Orthorhombic La3Y3Zn3AlTl2 from first principles

This crystal was derived from LaYZnAl (F-43m) by replacing 66.7% of the Al by Ga in an ordered pattern, then replacing Ga by Tl.

Method
The geometry is from r2SCAN (our DFT code, 500 eV cutoff) under symmetry constraints. Values from the hybrid HSE06 (our DFT code), PBEsol (our DFT code) and the hybrid HISS+SOC (our DFT code) follow a separate relaxation.

Computing times, on virtual CPUs of a shared AMD EPYC server
Method | k-points | One run
r2SCAN (our DFT code) | 6×6×6 | 2.9 min on 1 CPU
PBEsol (our DFT code) | 6×6×6 | 2 min on 1 CPU
TM (VASP) | 6×6×6 | not given
r2SCAN+SOC (our DFT code) | 6×6×6 | 1.8 min on 6 CPUs
HISS+SOC (our DFT code) | 6×6×6 | 12 min on 16 CPUs
HSE06 (our DFT code) | 6×6×6 | 94 s on 12 CPUs
One run is the wall time to compute the 12-atom cell from scratch, at fixed geometry with those k-points, plus any analysis of its bands, orbitals and charges, which differs between methods.

HSE06 tends to make a metal's bands too wide and its moments too large, so a GGA is often nearer to measurement. HISS+SOC tends to make a metal's bands too wide and its moments too large, so a GGA is often nearer to measurement. HISS is a doubly range-separated hybrid on PBE, with exact exchange only at middle range. The density of states is a broadened average over interpolated bands, and can be 20% or more from the value at the Fermi level itself.

Structure
Orthorhombic, Imm2 (No. 44), with a = 5.314 Å, b = 15.963 Å, c = 7.524 Å
Tl 4d (0, 0.3339, 0.750)
Al 2a (0, 0, 0.748)
Zn 4d (0, 0.3352, 0.249), 2a (0, 0, 0.254)
Y 4d (0, 0.1640, 0.503), 2b (0, 1/2, 0.493)
La 4d (0, 0.1626, 0.995), 2b (0, 1/2, 0.010)

Properties
Formation energy (eV/atom): r2SCAN gives −0.412, HSE06 gives −0.438, PBEsol gives −0.359
Volume per atom (Å³): r2SCAN gives 26.59, HSE06 gives 26.76, PBEsol gives 25.55, HISS+SOC gives 26.66
Density of states within 0.4 eV of E_F (states/eV per atom): r2SCAN gives 0.70, HSE06 gives 0.57, PBEsol gives 0.80, HISS+SOC gives 0.54
Highest phonon at Γ (cm⁻¹): r2SCAN gives 235, PBEsol gives 239

It has no band gap in r2SCAN, and the states at the Fermi level are mainly Y d and La d. It has none in HISS+SOC or HSE06 either. WC in the program GPAW has no result, as it didn't converge within the allowed steps.

Stability
At 0 K, r2SCAN finds no imaginary vibration at the zone centre.